Relaxed structures: CoPt

Films of CoPt were cut with (001), (100), (110) or (101) faces. Each has the bulk's composition, and bare surfaces. Indices refer to the conventional cell of the ordered crystal (P4/nmm). On the cubic axes of the simpler crystal in which Co and Pt aren't told apart, (001) is of the type {100}, (100) is of the type {110}, (110) is of the type {100} and (101) is of the type {221}. The in-plane lattice was held at the bulk's, and all atoms relaxed.

CoPt (P4/nmm), spin-polarized, relaxed in r2SCAN:
{"group": "P4/nmm", "origin": 2, "cell": {"a": 2.73, "c": 7.085}, "sites": [["Co", "2c", 0.25, 0.25, 0.8987], ["Pt", "2c", 0.25, 0.25, 0.3522]]}

The (001) surface of CoPt (P4/nmm), 14.4 Å film, spin-polarized, relaxed in r2SCAN:
8
Lattice="2.7303 0 0 0 2.7303 0 0 0 25.3497" pbc="T T F"
Pt 1.365 0 6.675
Co 0 1.365 8.422
Co 1.365 0 9.853
Pt 0 1.365 11.627
Pt 1.365 0 13.723
Co 0 1.365 15.496
Co 1.365 0 16.928
Pt 0 1.365 18.675

The (100) surface of CoPt (P4/nmm), 10.7 Å film, spin-polarized, relaxed in r2SCAN:
16
Lattice="2.7303 0 0 0 7.0847 0 0 0 22.3554" pbc="T T F"
Pt 0 2.263 6.448
Co 0 6.604 6.601
Pt 1.365 4.539 7.334
Co 1.365 0.777 8.024
Co 0 6.142 8.966
Pt 0 2.675 9.137
Co 1.365 0.633 10.402
Pt 1.365 4.674 10.557
Pt 0 2.411 11.798
Co 0 6.452 11.953
Pt 1.365 4.409 13.218
Co 1.365 0.942 13.389
Co 0 6.308 14.331
Pt 0 2.545 15.022
Co 1.365 0.48 15.754
Pt 1.365 4.822 15.907

The (100) surface of CoPt (P4/nmm), 10.7 Å film, spin-polarized, relaxed in PBEsol:
16
Lattice="2.673 0 0 0 7.2246 0 0 0 22.3554" pbc="T T F"
Pt 0 2.415 6.577
Co 0 6.61 6.766
Pt 1.336 4.632 7.596
Co 1.336 0.805 8.044
Co 0 6.368 9.129
Pt 0 2.649 9.213
Co 1.336 0.726 10.491
Pt 1.336 4.691 10.513
Pt 0 2.533 11.842
Co 0 6.499 11.865
Pt 1.336 4.575 13.142
Co 1.336 0.856 13.227
Co 0 6.419 14.312
Pt 0 2.593 14.76
Co 1.336 0.614 15.59
Pt 1.336 4.81 15.778

The (110) surface of CoPt (P4/nmm), 7.6 Å film, spin-polarized, relaxed in r2SCAN:
16
Lattice="7.0847 0 0 0 3.8612 0 0 0 18.6702" pbc="T T F"
Pt 4.59 0.965 6.444
Pt 2.495 2.896 6.444
Co 0.779 0.965 6.544
Co 6.306 2.896 6.544
Pt 2.513 0.965 8.359
Co 6.349 0.965 8.381
Co 0.736 2.896 8.381
Pt 4.572 2.896 8.359
Co 0.736 0.965 10.289
Pt 4.572 0.965 10.311
Pt 2.513 2.896 10.311
Co 6.349 2.896 10.289
Co 6.306 0.965 12.126
Co 0.779 2.896 12.126
Pt 2.495 0.965 12.226
Pt 4.59 2.896 12.226

The (110) surface of CoPt (P4/nmm), 7.6 Å film, spin-polarized, relaxed in PBEsol:
16
Lattice="7.2246 0 0 0 3.7802 0 0 0 18.6702" pbc="T T F"
Pt 4.689 0.945 6.478
Pt 2.536 2.835 6.478
Co 0.728 0.945 6.706
Co 6.497 2.835 6.706
Pt 2.596 0.945 8.364
Co 6.427 0.945 8.43
Co 0.798 2.835 8.43
Pt 4.629 2.835 8.364
Co 0.798 0.945 10.24
Co 6.427 2.835 10.24
Pt 4.629 0.945 10.306
Pt 2.596 2.835 10.306
Co 6.497 0.945 11.964
Co 0.728 2.835 11.964
Pt 2.536 0.945 12.192
Pt 4.689 2.835 12.192

The (101) surface of CoPt (P4/nmm), 10.0 Å film, spin-polarized, relaxed in r2SCAN:
16
Lattice="7.5919 0 0 0 2.7303 0 0 0 22.3085" pbc="T T F"
Co 5.951 1.365 6.715
Pt 3.827 0 7.026
Pt 1.503 1.365 7.603
Co 6.983 0 8.296
Co 5.067 1.365 8.905
Pt 2.993 0 9.671
Pt 0.548 1.365 10.15
Co 5.968 0 10.678
Co 4.188 1.365 11.63
Pt 2.016 0 12.158
Pt 7.163 1.365 12.638
Co 5.089 0 13.404
Co 3.173 1.365 14.012
Pt 1.062 0 14.705
Pt 6.329 1.365 15.283
Co 4.205 0 15.594

The (101) surface of CoPt (P4/nmm), 10.0 Å film, spin-polarized, relaxed in PBEsol:
16
Lattice="7.7032 0 0 0 2.673 0 0 0 22.3085" pbc="T T F"
Co 5.919 1.336 6.801
Pt 3.791 0 7.099
Pt 1.429 1.336 7.611
Co 7.007 0 8.385
Co 5.062 1.336 9.003
Pt 2.948 0 9.659
Pt 0.547 1.336 10.165
Co 6.095 0 10.769
Co 4.21 1.336 11.54
Pt 2.055 0 12.143
Pt 7.357 1.336 12.649
Co 5.243 0 13.305
Co 3.298 1.336 13.924
Pt 1.173 0 14.698
Pt 6.514 1.336 15.209
Co 4.386 0 15.507
